Relaxed structures: LuScAuGa

In LuScAuGa, every Lu atom was replaced by Y, Zr, Er or Hf. Each began in the structure of LuScAuGa, and the atoms and the lattice relaxed within its symmetry.

LuScAuGa (F-43m), unstable to distortion according to a learned potential, relaxed in LDA (GPAW):
{"group": "F-43m", "cell": {"a": 6.753}, "sites": [["Au", "4a", 0, 0, 0], ["Ga", "4b", 0, 0, 0.5], ["Lu", "4c", 0.25, 0.25, 0.25], ["Sc", "4d", 0.25, 0.25, 0.75]]}

LuScAuGa (F-43m), unstable to distortion according to a learned potential, relaxed in PBE (SIESTA):
{"group": "F-43m", "cell": {"a": 6.927}, "sites": [["Au", "4a", 0, 0, 0], ["Ga", "4b", 0, 0, 0.5], ["Lu", "4c", 0.25, 0.25, 0.25], ["Sc", "4d", 0.25, 0.25, 0.75]]}

HfScAuGa (F-43m), unstable to distortion according to a learned potential, relaxed in LDA (GPAW):
{"group": "F-43m", "cell": {"a": 6.619}, "sites": [["Au", "4a", 0, 0, 0], ["Ga", "4b", 0, 0, 0.5], ["Hf", "4c", 0.25, 0.25, 0.25], ["Sc", "4d", 0.25, 0.25, 0.75]]}

HfScAuGa (F-43m), unstable to distortion according to a learned potential, relaxed in PBE (SIESTA):
{"group": "F-43m", "cell": {"a": 6.777}, "sites": [["Au", "4a", 0, 0, 0], ["Ga", "4b", 0, 0, 0.5], ["Hf", "4c", 0.25, 0.25, 0.25], ["Sc", "4d", 0.25, 0.25, 0.75]]}

HfScAuGa (F-43m), held on the lattice of LuScAuGa, relaxed in PBEsol (VASP):
{"group": "F-43m", "cell": {"a": 6.831}, "sites": [["Au", "4a", 0, 0, 0], ["Ga", "4b", 0, 0, 0.5], ["Hf", "4c", 0.25, 0.25, 0.25], ["Sc", "4d", 0.25, 0.25, 0.75]]}
